Relaxed structures: PbSnSSe

One point defect at a time was put into PbSnSSe: S vacancy; Se interstitial; H interstitial. The perfect cell has 28 atoms. Its lattice was held, and the atoms relaxed.

PbSnSSe (R3m), relaxed in PBE (GPAW):
{"group": "R3m", "cell": {"a": 4.258, "c": 20.982}, "sites": [["Pb", "3a", 0, 0, 0.508], ["S", "3a", 0, 0, 0.2477], ["Se", "3a", 0, 0, 0.7433], ["Sn", "3a", 0, 0, 0.001]]}

A neutral S vacancy in PbSnSSe (R3m), 28-atom cell, relaxed in PBE (GPAW):
{"group": "R3", "cell": {"a": 11.266, "c": 20.982}, "sites": [["Pb", "3a", 0, 0, 0.5024], ["Pb", "9b", 0.044, 0.8132, 0.1724], ["Pb", "9b", 0.1465, 0.4281, 0.5041], ["S", "9b", 0.05, 0.8084, 0.9186], ["S", "9b", 0.1416, 0.4232, 0.2526], ["Se", "3a", 0, 0, 0.7467], ["Se", "9b", 0.0411, 0.802, 0.4168], ["Se", "9b", 0.1338, 0.4285, 0.7437], ["Sn", "3a", 0, 0, 0.9964], ["Sn", "9b", 0.0476, 0.8085, 0.6639], ["Sn", "9b", 0.1379, 0.4288, 0.9962]]}

A neutral Se interstitial in PbSnSSe (R3m), 28-atom cell, relaxed in PBE (GPAW):
29
Lattice="-4.2583 -4.9171 -6.9941 6.3875 -1.2293 -6.9941 2.1292 -6.1463 6.9941" pbc="T T T"
S 2.238 -5.913 -8.978
S 3.912 -9.449 -8.854
Sn 2.16 -8.253 -7.144
Sn 0.047 -4.903 -7.059
Sn 4.325 -4.796 -7.085
Se 3.102 -10.556 -5.759
Se 4.319 -7.215 -5.552
Se 6.47 -3.546 -5.565
Se -1.932 -3.626 -5.447
Se 2.213 -3.907 -5.333
Se 0 -7.674 -5.126
Pb -2.055 -5.973 -3.528
Pb 2.077 -6.18 -3.407
Pb 0.119 -2.512 -3.433
Pb 4.424 -9.61 -3.285
Pb 6.368 -6.09 -3.285
Pb 4.478 -2.696 -3.253
Pb -0.319 -9.714 -3.102
S 2.048 -8.899 -1.824
S 6.738 -8.444 -1.779
S 0.084 -4.977 -1.802
S 2.405 -1.653 -1.719
S 4.242 -5.226 -1.63
Sn 0.365 -0.152 -0.302
Sn 4.029 -7.496 -0.087
Sn -0.039 -7.278 -0.062
Sn 2.211 -3.757 -0.015
Se 2.045 -6.348 1.571
Se 5.467 -6.649 2.188

A neutral H interstitial in PbSnSSe (R3m), 28-atom cell, relaxed in PBE (GPAW):
29
Lattice="-4.2583 -4.9171 -6.9941 6.3875 -1.2293 -6.9941 2.1292 -6.1463 6.9941" pbc="T T T"
H 1.949 -5.493 -9.629
S 2.13 -6.335 -8.559
Sn 2.084 -8.927 -6.966
Sn -0.092 -4.954 -6.974
Sn -4.214 -4.934 -7.023
Sn 4.333 -4.788 -7.049
Se 0.012 -7.389 -5.282
Se 4.275 -7.284 -5.338
Se -2.132 -3.699 -5.258
Se 2.134 -3.704 -5.29
Se 6.397 -3.69 -5.277
Se 2.166 -11.109 -5.221
Pb 4.293 -9.488 -3.572
Pb 0.01 -9.899 -3.362
Pb -2.052 -6.224 -3.392
Pb 2.083 -6.175 -3.412
Pb 6.423 -6.142 -3.419
Pb 4.166 -2.633 -3.366
Pb -0.002 -2.48 -3.397
S 2.156 -8.582 -1.679
S 6.409 -8.607 -1.688
S 0.018 -4.925 -1.665
S 2.138 -1.234 -1.659
S -2.118 -8.627 -1.65
S 4.29 -4.96 -1.641
Sn 0.022 -7.378 -0.065
Sn 4.211 -7.45 -0.037
Sn 2.114 -3.744 -0.01
Se 2.153 -6.159 1.716
